Relaxed structures: LaZn5Ga7

One point defect at a time was put into LaZn5Ga7: Zn vacancy (next to 6 Ga and 4 Zn); Ga vacancy (next to 5 Ga, 2 La and 5 Zn); O interstitial. The perfect cell has 26 atoms. Its lattice was held, and the atoms relaxed.

LaZn5Ga7 (C2), relaxed in r2SCAN:
{"group": "C2", "cell": {"a": 10.592, "b": 8.971, "c": 5.618, "beta": 122.04}, "sites": [["Ga", "2a", 0, 0.3549, 0], ["Ga", "2a", 0, 0.6464, 0], ["Ga", "2b", 0, 0.784, 0.5], ["Ga", "4c", 0.1464, 0.5022, 0.6451], ["Ga", "4c", 0.205, 0.0038, 0.7053], ["La", "2a", 0, 0.0002, 0], ["Zn", "2b", 0, 0.2231, 0.5], ["Zn", "4c", 0.2473, 0.2524, 0.9962], ["Zn", "4c", 0.2475, 0.2524, 0.4987]]}

LaZn5Ga7 (C2), relaxed in PBEsol:
{"group": "C2", "cell": {"a": 10.512, "b": 8.981, "c": 5.533, "beta": 121.76}, "sites": [["Ga", "2a", 0, 0.3541, 0], ["Ga", "2a", 0, 0.6469, 0], ["Ga", "2b", 0, 0.7849, 0.5], ["Ga", "4c", 0.1469, 0.5021, 0.646], ["Ga", "4c", 0.2046, 0.0039, 0.7049], ["La", "2a", 0, 0.0004, 0], ["Zn", "2b", 0, 0.2216, 0.5], ["Zn", "4c", 0.2471, 0.2526, 0.9961], ["Zn", "4c", 0.2473, 0.2526, 0.4985]]}

LaZn5Ga7 (C2), relaxed in r2SCAN+rVV10:
{"group": "C2", "cell": {"a": 10.532, "b": 8.947, "c": 5.573, "beta": 121.95}, "sites": [["Ga", "2a", 0, 0.3548, 0], ["Ga", "2a", 0, 0.6465, 0], ["Ga", "2b", 0, 0.7842, 0.5], ["Ga", "4c", 0.1464, 0.5021, 0.6453], ["Ga", "4c", 0.2055, 0.0039, 0.7058], ["La", "2a", 0, 0.0003, 0], ["Zn", "2b", 0, 0.2228, 0.5], ["Zn", "4c", 0.2473, 0.2525, 0.9963], ["Zn", "4c", 0.2475, 0.2524, 0.4986]]}

A neutral Zn vacancy (next to 6 Ga and 4 Zn) in LaZn5Ga7 (C2), 26-atom cell, relaxed in r2SCAN:
25
Lattice="-2.8092 4.4893 4.4853 2.8092 -4.4893 4.4853 8.4275 4.4893 4.4853" pbc="T T T"
Ga 0.004 2.948 4.347
Ga 5.598 2.573 4.426
La 2.889 4.475 4.495
Ga 2.912 -1.286 4.563
Ga 2.706 1.286 4.563
Ga 5.555 -0.064 5.759
Ga 0.064 0.064 5.759
Ga 0 4.489 6.511
Ga 5.618 4.489 6.45
Zn 4.215 -2.188 6.747
Zn 1.456 -2.088 6.712
Zn 4.162 2.088 6.712
Zn -1.377 2.248 6.686
Zn 1.403 2.188 6.747
Zn 7.003 2.187 6.685
Zn 8.428 0 6.941
Ga 2.881 4.482 7.653
Ga 8.356 4.496 7.653
Ga 2.805 1.541 8.832
Ga 8.448 1.916 8.911
Ga 5.527 3.163 8.948
Ga 5.71 5.816 8.948
La 11.157 0.014 8.98
Zn 4.186 2.242 11.171
Zn 7.043 2.303 11.17

A neutral Zn vacancy (next to 6 Ga and 4 Zn) in LaZn5Ga7 (C2), 26-atom cell, relaxed in PBEsol:
25
Lattice="-2.7667 4.4688 4.4904 2.7667 -4.4688 4.4904 8.3 4.4688 4.4904" pbc="T T T"
Ga 0.009 2.947 4.345
Ga 5.511 2.564 4.439
La 2.851 4.456 4.505
La 8.216 4.482 4.505
Ga 2.853 -1.291 4.556
Ga 2.68 1.291 4.556
Ga 5.493 -0.065 5.777
Ga 0.04 0.065 5.777
Ga 5.533 4.469 6.439
Ga 0 4.469 6.518
Zn 4.152 -2.167 6.742
Zn 1.426 -2.066 6.723
Zn 4.107 2.066 6.723
Zn -1.368 2.244 6.688
Zn 1.381 2.167 6.742
Zn 6.904 2.182 6.699
Zn 8.3 0 6.976
Ga 2.828 4.438 7.66
Ga 8.238 4.5 7.66
Ga 2.758 1.521 8.836
Ga 8.322 1.905 8.929
Ga 5.458 3.144 8.958
Ga 5.608 5.794 8.958
Zn 4.135 2.225 11.178
Zn 6.929 2.287 11.19

A neutral Zn vacancy (next to 6 Ga and 4 Zn) in LaZn5Ga7 (C2), 26-atom cell, relaxed in r2SCAN+rVV10:
25
Lattice="-2.7866 4.4683 4.4735 2.7866 -4.4683 4.4735 8.3599 4.4683 4.4735" pbc="T T T"
Ga 0.004 2.933 4.339
Ga 5.554 2.559 4.414
Ga 2.889 -1.282 4.549
Ga 2.685 1.282 4.549
La 2.867 4.454 4.483
Ga 5.514 -0.066 5.744
Ga 0.059 0.066 5.744
Ga 5.573 4.468 6.43
Ga 0 4.468 6.496
Zn 4.179 -2.175 6.728
Zn 1.445 -2.072 6.694
Zn 4.129 2.072 6.694
Zn -1.369 2.239 6.669
Zn 1.394 2.175 6.728
Zn 6.946 2.177 6.667
Zn 8.36 0 6.926
Ga 2.859 4.457 7.631
Ga 8.288 4.48 7.631
Ga 2.783 1.535 8.812
Ga 8.379 1.91 8.888
Ga 5.48 3.147 8.924
Ga 5.666 5.789 8.924
La 11.066 0.014 8.956
Zn 4.155 2.229 11.143
Zn 6.987 2.292 11.14

A neutral Ga vacancy (next to 5 Ga, 2 La and 5 Zn) in LaZn5Ga7 (C2), 26-atom cell, relaxed in r2SCAN:
25
Lattice="-2.8092 4.4893 4.4853 2.8092 -4.4893 4.4853 8.4275 4.4893 4.4853" pbc="T T T"
Zn 4.146 2.222 2.259
Zn -1.322 2.328 2.327
Zn 1.318 2.258 2.353
Ga 0.005 0.05 3.194
Ga 2.593 1.25 4.435
Ga 2.865 -1.328 4.466
Ga 5.636 2.563 4.451
Ga -0.011 0.023 5.767
Ga 5.614 0.006 5.808
Ga 0.009 4.395 6.204
Ga 5.61 4.495 6.427
Zn 1.359 2.208 6.591
Zn -1.356 2.253 6.648
Zn 4.176 2.219 6.688
Zn 7.082 2.267 6.722
Zn 8.378 -0.012 6.972
Zn 2.842 -0.022 7.084
Ga 2.789 4.497 7.656
Ga 2.722 1.899 8.938
Ga 8.519 1.885 8.945
La 5.655 0.015 8.976
La 11.206 0.003 8.965
Ga 5.558 3.175 8.957
Ga 5.885 5.782 8.957
Zn 7.044 2.304 11.175

A neutral Ga vacancy (next to 5 Ga, 2 La and 5 Zn) in LaZn5Ga7 (C2), 26-atom cell, relaxed in PBEsol:
25
Lattice="-2.7667 4.4688 4.4904 2.7667 -4.4688 4.4904 8.3 4.4688 4.4904" pbc="T T T"
Zn 4.09 2.194 2.242
Zn 1.319 2.237 2.366
Zn -1.308 2.314 2.35
Ga 0.022 0.043 3.192
Ga 2.634 1.259 4.448
Ga 2.798 -1.317 4.472
Ga 5.549 2.566 4.456
Ga -0.001 0.023 5.779
Ga 5.528 0.003 5.824
Ga 0.009 4.336 6.099
Ga 5.528 4.483 6.421
Zn -1.345 2.235 6.642
Zn 1.352 2.184 6.589
Zn 4.11 2.197 6.701
Zn 6.963 2.257 6.739
Zn 8.256 -0.008 7
Zn 2.8 -0.044 7.191
Ga 2.739 4.479 7.656
Ga 2.67 1.926 8.949
La 5.588 0.016 8.986
La 11.022 0.013 8.977
Ga 8.389 1.887 8.955
Ga 5.481 3.159 8.966
Ga 5.704 5.776 8.966
Zn 6.935 2.301 11.181

A neutral Ga vacancy (next to 5 Ga, 2 La and 5 Zn) in LaZn5Ga7 (C2), 26-atom cell, relaxed in r2SCAN+rVV10:
25
Lattice="-2.7866 4.4683 4.4735 2.7866 -4.4683 4.4735 8.3599 4.4683 4.4735" pbc="T T T"
Zn 1.313 2.247 2.349
Zn 4.118 2.211 2.25
Zn -1.314 2.313 2.326
Ga 0.008 0.049 3.185
Ga 2.582 1.246 4.426
Ga 5.591 2.552 4.439
Ga 2.839 -1.323 4.457
Ga -0.007 0.023 5.752
Ga 5.568 0.005 5.793
Ga 0.007 4.375 6.183
Ga 5.567 4.475 6.405
Zn -1.347 2.24 6.626
Zn 1.35 2.199 6.573
Zn 4.143 2.209 6.669
Zn 7.021 2.254 6.706
Zn 8.316 -0.011 6.96
Zn 2.816 -0.023 7.071
Ga 2.765 4.477 7.634
La 11.118 0.002 8.942
Ga 2.703 1.893 8.913
Ga 8.451 1.881 8.92
Ga 5.512 3.16 8.933
Ga 5.82 5.758 8.934
La 5.608 0.014 8.951
Zn 6.987 2.291 11.143

A neutral O interstitial in LaZn5Ga7 (C2), 26-atom cell, relaxed in r2SCAN:
27
Lattice="-2.8092 4.4893 4.4853 2.8092 -4.4893 4.4853 8.4275 4.4893 4.4853" pbc="T T T"
Zn -1.257 2.121 2.217
Ga 0.108 -0.168 3.145
Ga 2.83 -1.404 4.484
Ga 2.847 1.404 4.484
Ga 0.059 2.34 4.45
Ga 5.617 2.681 4.451
La -2.605 4.397 4.479
Ga 0.143 -0.16 5.806
Ga 5.533 0.16 5.806
Ga 5.648 4.489 6.423
Ga 0.029 4.489 6.585
Zn 4.25 -2.234 6.71
Zn 6.947 -2.094 6.714
Zn -1.27 2.094 6.714
Zn 1.427 2.233 6.71
Zn 7.067 2.215 6.697
Zn 4.125 2.369 6.703
Zn 2.838 0 6.778
Zn 8.457 0 6.989
Ga 2.759 4.658 7.631
O 2.838 0 8.948
Ga 8.487 1.808 8.936
Ga 2.808 2.15 8.936
Ga 5.64 3.194 8.948
Ga 5.656 5.785 8.948
La 5.472 0.092 8.964
Zn 7.037 2.274 11.183

A neutral O interstitial in LaZn5Ga7 (C2), 26-atom cell, relaxed in PBEsol:
27
Lattice="-2.7667 4.4688 4.4904 2.7667 -4.4688 4.4904 8.3 4.4688 4.4904" pbc="T T T"
Zn -1.264 2.14 2.219
Ga 2.776 -1.392 4.485
Ga 2.816 1.392 4.485
Ga 0.055 2.324 4.454
Ga 5.544 2.673 4.46
La -2.565 4.394 4.485
Ga 0.098 -0.136 5.823
Ga 5.493 0.136 5.823
Ga 5.562 4.469 6.432
Ga 0.029 4.469 6.588
Zn 4.183 -2.223 6.712
Zn 6.868 -2.11 6.719
Zn -1.277 2.11 6.719
Zn 1.408 2.223 6.712
Zn 6.958 2.204 6.709
Zn 4.088 2.329 6.709
Zn 2.795 0 6.781
Zn 8.329 0 7.013
Ga 8.365 4.318 7.64
Ga 2.759 4.619 7.639
O 2.796 0.001 8.927
Ga 2.769 2.144 8.945
La 5.39 0.075 8.975
Ga 8.347 1.796 8.95
Ga 5.564 3.174 8.965
Ga 5.56 5.764 8.965
Zn 6.932 2.265 11.199

A neutral O interstitial in LaZn5Ga7 (C2), 26-atom cell, relaxed in r2SCAN+rVV10:
27
Lattice="-2.7866 4.4683 4.4735 2.7866 -4.4683 4.4735 8.3599 4.4683 4.4735" pbc="T T T"
Zn -1.258 2.124 2.211
Ga 0.098 -0.158 3.137
Ga 0.056 2.328 4.437
Ga 5.576 2.661 4.439
Ga 2.809 -1.391 4.472
Ga 2.822 1.391 4.472
La -2.6 4.384 4.466
Ga 0.127 -0.149 5.793
Ga 5.504 0.149 5.793
Ga 5.602 4.468 6.404
Ga 0.029 4.468 6.565
Zn 4.215 -2.222 6.692
Zn 6.901 -2.095 6.695
Zn -1.27 2.095 6.695
Zn 1.416 2.222 6.692
Zn 7.01 2.206 6.681
Zn 4.103 2.344 6.684
Zn 2.816 0 6.763
Zn 8.389 0 6.974
Ga 2.746 4.626 7.61
O 2.816 0 8.925
La 5.445 0.084 8.94
Ga 8.415 1.807 8.913
Ga 2.789 2.14 8.911
Ga 5.595 3.178 8.925
Ga 5.61 5.758 8.925
Zn 6.981 2.262 11.154
